Tetragonal Mn3Fe3Co2Pt2 from first principles

This crystal was modelled from Mn3Fe3Co2Ni2 (P4mm; itself made from Fe3Ni2 by substitution) by replacing Ni by Pt.

How was it computed?
Structure relaxed by PBEsol in the program VASP. Relaxed separately: the machine-learned potential PET-OMat-S and r2SCAN (VASP).

Computing times, on virtual CPUs of a shared Intel Xeon server
Method | k-points | One run
PBEsol (VASP) | 13×13×2 | not given
r2SCAN (VASP) | 13×13×2 | not given
PET-OMat-S | n/a | under 1 s on 1 CPU
PBEsol+DMFT (w2dynamics) | 12×12×2 | 39 min on 16 CPUs
One run is the wall time to compute the 10-atom cell from scratch, at fixed geometry with those k-points, plus any analysis of its bands, orbitals and charges, which differs between methods. DMFT's k-points and times are for primitive cells, which can have fewer atoms, and one run covers its bands and all the iterations of its loop.

The cell's proportions changed by 29% as it relaxed. The formation energy's elemental references include antiferromagnetic fcc Mn. The density of states is a broadened average over interpolated bands, and can be 20% or more from the value at the Fermi level itself. The spins were started parallel, and another order may lie lower.

Where are the atoms?
The crystal is tetragonal (P4mm). Its primitive cell in extended XYZ format, in Å:
10
Lattice="-2.7912 0 0 0 -2.7912 0 0 0 15.5296" pbc="T T T"
Mn 0 0 7.899
Mn 0 0 10.785
Mn -1.396 -1.396 0.106
Fe 0 0 14.288
Fe 0 0 1.523
Fe 0 0 4.35
Co -1.396 -1.396 2.915
Co -1.396 -1.396 9.345
Pt -1.396 -1.396 6.109
Pt -1.396 -1.396 12.563

What is known of its stability?
At 0 K, PET-OMat-S finds no imaginary vibration in a supercell of 40 atoms.

What does the calculation predict?
Property | Method and value
Formation energy (eV/atom) | PBEsol gives −0.012, PET-OMat-S gives −0.078
Spin moment per atom (μB) | PBEsol gives 1.90, r2SCAN gives 2.44
Volume per atom (Å³) | PBEsol gives 12.10, PET-OMat-S gives 12.72
Bulk modulus (GPa) | PET-OMat-S gives 176
Density of states at E_F (states/eV per atom) | PBEsol gives 1.14, r2SCAN gives 0.35

It has no band gap in PBEsol, and the states at the Fermi level are mainly Mn d and Fe d. GAM in the program VASP has no result, as it relaxes the parent to another structure. Dynamical mean-field theory (PBEsol+DMFT in w2dynamics; U = 7.3 eV and J = 0.88 eV on Co d; U = 6.6 eV and J = 0.82 eV on Fe d; U = 6 eV and J = 0.76 eV on Mn d) describes the paramagnet at 600 K. Such results depend on U and J. The paramagnet is a bad metal, in which d electrons of Mn and Fe scatter too strongly to form quasiparticles, so it has no mass enhancement. It has unscreened d moments of up to 3.5 μB.